Relaxed structures: SnCu

Superlattices of SnCu and InCu were built with (0001) interfaces. Each has n planes of Sn and then n of In, and n was varied. Each stands free: its atoms and lattice relaxed, so the two kinds of layer share one in-plane lattice. The two pure crystals are given unstrained, in the same structure.

InSnCu2 (P-6m2), 1 + 1 superlattice, relaxed in r2SCAN:
{"group": "P-6m2", "cell": {"a": 4.106, "c": 5.055}, "sites": [["Cu", "2g", 0, 0, 0.2516], ["In", "1e", "2/3", "1/3", 0], ["Sn", "1d", "1/3", "2/3", 0.5]]}

InSnCu2 (P-6m2), 1 + 1 superlattice, relaxed in PBEsol:
{"group": "P-6m2", "cell": {"a": 4.089, "c": 5.009}, "sites": [["Cu", "2g", 0, 0, 0.2511], ["In", "1e", "2/3", "1/3", 0], ["Sn", "1d", "1/3", "2/3", 0.5]]}

InSnCu2 (P-6m2), 1 + 1 superlattice, relaxed in HSE06:
{"group": "P-6m2", "cell": {"a": 4.124, "c": 5.112}, "sites": [["Cu", "2g", 0, 0, 0.2522], ["In", "1e", "2/3", "1/3", 0], ["Sn", "1d", "1/3", "2/3", 0.5]]}

InSnCu2 (P-3m1), 2 + 2 superlattice, relaxed in PBEsol:
{"group": "P-3m1", "cell": {"a": 4.088, "c": 10.03}, "sites": [["Cu", "1a", 0, 0, 0], ["Cu", "1b", 0, 0, 0.5], ["Cu", "2c", 0, 0, 0.2503], ["In", "2d", "1/3", "2/3", 0.1226], ["Sn", "2d", "1/3", "2/3", 0.6272]]}

InSnCu2 (P-3m1), 2 + 2 superlattice, relaxed in HSE06:
{"group": "P-3m1", "cell": {"a": 4.132, "c": 10.218}, "sites": [["Cu", "1a", 0, 0, 0], ["Cu", "1b", 0, 0, 0.5], ["Cu", "2c", 0, 0, 0.2514], ["In", "2d", "1/3", "2/3", 0.124], ["Sn", "2d", "1/3", "2/3", 0.6251]]}

InSnCu2 (P-6m2), 3 + 3 superlattice, relaxed in r2SCAN:
{"group": "P-6m2", "cell": {"a": 4.126, "c": 15.078}, "sites": [["Cu", "2g", 0, 0, 0.0831], ["Cu", "2g", 0, 0, 0.2501], ["Cu", "2g", 0, 0, 0.4162], ["In", "1c", "1/3", "2/3", 0], ["In", "2i", "2/3", "1/3", 0.1644], ["Sn", "1f", "2/3", "1/3", 0.5], ["Sn", "2h", "1/3", "2/3", 0.3313]]}

InSnCu2 (P-6m2), 3 + 3 superlattice, relaxed in PBEsol:
{"group": "P-6m2", "cell": {"a": 4.107, "c": 14.957}, "sites": [["Cu", "2g", 0, 0, 0.0831], ["Cu", "2g", 0, 0, 0.2499], ["Cu", "2g", 0, 0, 0.4162], ["In", "1c", "1/3", "2/3", 0], ["In", "2i", "2/3", "1/3", 0.1643], ["Sn", "1f", "2/3", "1/3", 0.5], ["Sn", "2h", "1/3", "2/3", 0.3312]]}

InSnCu2 (P-6m2), 3 + 3 superlattice, relaxed in HSE06:
{"group": "P-6m2", "cell": {"a": 4.148, "c": 15.258}, "sites": [["Cu", "2g", 0, 0, 0.0835], ["Cu", "2g", 0, 0, 0.2511], ["Cu", "2g", 0, 0, 0.4165], ["In", "1c", "1/3", "2/3", 0], ["In", "2i", "2/3", "1/3", 0.1656], ["Sn", "1f", "2/3", "1/3", 0.5], ["Sn", "2h", "1/3", "2/3", 0.3324]]}

InSnCu2 (P-3m1), 4 + 4 superlattice, relaxed in r2SCAN:
{"group": "P-3m1", "cell": {"a": 4.121, "c": 20.138}, "sites": [["Cu", "1a", 0, 0, 0], ["Cu", "1b", 0, 0, 0.5], ["Cu", "2c", 0, 0, 0.1248], ["Cu", "2c", 0, 0, 0.2503], ["Cu", "2c", 0, 0, 0.3749], ["In", "2d", "1/3", "2/3", 0.1864], ["In", "2d", "1/3", "2/3", 0.938], ["Sn", "2d", "1/3", "2/3", 0.4368], ["Sn", "2d", "1/3", "2/3", 0.6893]]}

InSnCu2 (P-3m1), 4 + 4 superlattice, relaxed in PBEsol:
{"group": "P-3m1", "cell": {"a": 4.098, "c": 20.006}, "sites": [["Cu", "1a", 0, 0, 0], ["Cu", "1b", 0, 0, 0.5], ["Cu", "2c", 0, 0, 0.1247], ["Cu", "2c", 0, 0, 0.25], ["Cu", "2c", 0, 0, 0.3748], ["In", "2d", "1/3", "2/3", 0.1862], ["In", "2d", "1/3", "2/3", 0.938], ["Sn", "2d", "1/3", "2/3", 0.4368], ["Sn", "2d", "1/3", "2/3", 0.6894]]}

InSnCu2 (P-3m1), 4 + 4 superlattice, relaxed in HSE06:
{"group": "P-3m1", "cell": {"a": 4.138, "c": 20.425}, "sites": [["Cu", "1a", 0, 0, 0], ["Cu", "1b", 0, 0, 0.5], ["Cu", "2c", 0, 0, 0.1254], ["Cu", "2c", 0, 0, 0.2514], ["Cu", "2c", 0, 0, 0.3754], ["In", "2d", "1/3", "2/3", 0.1877], ["In", "2d", "1/3", "2/3", 0.9377], ["Sn", "2d", "1/3", "2/3", 0.4369], ["Sn", "2d", "1/3", "2/3", 0.6881]]}

InCu (P63/mmc), relaxed in r2SCAN:
{"group": "P6_3/mmc", "cell": {"a": 4.176, "c": 4.925}, "sites": [["Cu", "2a", 0, 0, 0], ["In", "2c", "1/3", "2/3", 0.25]]}

InCu (P63/mmc), relaxed in PBEsol:
{"group": "P6_3/mmc", "cell": {"a": 4.148, "c": 4.898}, "sites": [["Cu", "2a", 0, 0, 0], ["In", "2c", "1/3", "2/3", 0.25]]}

InCu (P63/mmc), relaxed in HSE06:
{"group": "P6_3/mmc", "cell": {"a": 4.209, "c": 4.993}, "sites": [["Cu", "2a", 0, 0, 0], ["In", "2c", "1/3", "2/3", 0.25]]}
